Relaxed structures: MoSSe

In a sheet of MoSSe, every Mo atom was replaced by Hf, W or Re. Each began in the structure of MoSSe, and the atoms and the in-plane lattice relaxed within its symmetry.

A sheet of HfSSe, relaxed in PBEsol:
6
Lattice="6.1475 0 0 0 3.5539 0 0 0 16.4678" pbc="T T F"
Se 1.027 1.777 6.55
S 4.096 0 6.681
Hf 6.117 0 8.234
Hf 3.105 1.777 8.234
S 4.096 0 9.787
Se 1.027 1.777 9.918

A sheet of HfSSe, held on the lattice of MoSSe, relaxed in PBEsol:
6
Lattice="5.542 0 0 0 3.2034 0 0 0 16.3652" pbc="T T F"
Se 0.941 1.602 6.334
S 3.705 0 6.539
Hf 5.5 0 8.181
Hf 2.757 1.602 8.181
S 3.705 0 9.823
Se 0.941 1.602 10.027
